Crystal record: Ti6CBi2 (I4/mmm)

The starting structure is a calculated one from the Alexandria database (agm003484845).

Structure relaxed by PBEsol in our DFT code. Also run on that structure: the hybrid HSE06 (our DFT code). Relaxed separately: the machine-learned potential MACE-MPA-0.

Computing times, on virtual CPUs of a shared AMD EPYC server
Method | k-points | One run
PBEsol (our DFT code) | 7×7×7 | 24 s on 1 CPU
r2SCAN (VASP) | 7×7×7 | not given
HSE06 (our DFT code) | 7×7×7 | 2.3 min on 8 CPUs
MACE-MPA-0 | n/a | under 1 s on 1 CPU
One run is the wall time to compute the 9-atom cell from scratch, at fixed geometry with those k-points, plus any analysis of its bands, orbitals and charges, which differs between methods.

The formation energy's elemental references include diamond-cubic C. HSE06 tends to make a metal's bands too wide and its moments too large, so a GGA is often nearer to measurement. The density of states is a broadened average over interpolated bands, and can be 20% or more from the value at the Fermi level itself. A review of the runs doubts the density of states, as the average over energy may be far from the value at the Fermi level itself, and can even change the other way.

Formation energy (eV/atom): PBEsol gives −0.351, MACE-MPA-0 gives −0.318
Volume per atom (Å³): PBEsol gives 16.38, MACE-MPA-0 gives 16.88
Bulk modulus (GPa): MACE-MPA-0 gives 119
Density of states at E_F (states/eV per atom): PBEsol gives 1.02, HSE06 gives 0.76
Highest phonon at Γ (cm⁻¹): PBEsol gives 562, MACE-MPA-0 gives 488

It has no band gap in PBEsol, and the states at the Fermi level are mainly Ti d. It has none in HSE06 either. r2SCAN in our DFT code has no result, as it relaxes the parent to another structure.

At 0 K, PBEsol finds almost no stiffness against one strain.

The crystal is tetragonal (I4/mmm). Its primitive cell in extended XYZ format, in Å:
9
Lattice="-2.9743 2.9743 4.1648 2.9743 -2.9743 4.1648 2.9743 2.9743 -4.1648" pbc="T T T"
C 0 0 0
Ti 0 0 2.132
Ti 0 0 6.198
Ti 1.51 1.51 0
Ti 1.464 1.464 4.165
Ti 1.464 -1.464 4.165
Ti -1.464 1.464 4.165
Bi 0 2.974 2.082
Bi 2.974 0 2.082